Triclinic Hf4As2O4BrCl from first principles

This crystal was built from Hf2AsO2Cl (P21; itself made from ZrOS by substitution) by replacing 50% of the Cl by Br in an ordered pattern.

VASP relaxed the cell in PBE, with PBE PAW potentials (O, Cl, As, Br, Hf_pv), a 520 eV cutoff, Gaussian smearing of 0.02 eV. That geometry also served for the hybrid PBEsol0 (VASP). A copy was also relaxed with the machine-learned potential MACE-MPA-0+D3(BJ).

Computing times, on virtual CPUs of a shared server
Method | k-points | One run
PBE (VASP) | 5×5×5 | 2.7 min on 6 CPUs
PBEsol0 (VASP) | 3×3×3 | 9.4 min on 16 CPUs
MACE-MPA-0+D3(BJ) | n/a | under 1 s on 1 CPU
One run is the wall time to compute the 12-atom cell from scratch, at fixed geometry with those k-points, plus any analysis of its bands, orbitals and charges, which differs between methods.

The formation energy's elemental references include the Br2 molecule.

The crystal is triclinic, P1 (No. 1), with a = 5.731 Å, b = 5.780 Å, c = 5.978 Å, α = 89.8°, β = 87.3°, γ = 89.8°. Its sites are O (0.844, 0.154, 0.091), (0.154, 0.650, 0.910), (0.366, 0.343, 0.370), (0.635, 0.838, 0.626); Br (0.340, 0.159, 0.897); Cl (0.671, 0.672, 0.105); As (0.844, 0.348, 0.602), (0.153, 0.850, 0.399); Hf (0.078, 0.423, 0.192), (0.392, 0.573, 0.643), (0.608, 0.073, 0.353), (0.917, 0.917, 0.813).

Property | Method and value
Band gap (eV) | PBE gives 1.15, PBEsol0 gives 2.54
Formation energy (eV/atom) | PBE gives −2.185, MACE-MPA-0+D3(BJ) gives −2.310
Volume per atom (Å³) | PBE gives 16.48, MACE-MPA-0+D3(BJ) gives 15.92
Bulk modulus (GPa) | MACE-MPA-0+D3(BJ) gives 126

In PBE the gap is indirect; the conduction edge is mainly Hf d.

At 0 K, MACE-MPA-0+D3(BJ) finds no imaginary vibration at the zone centre.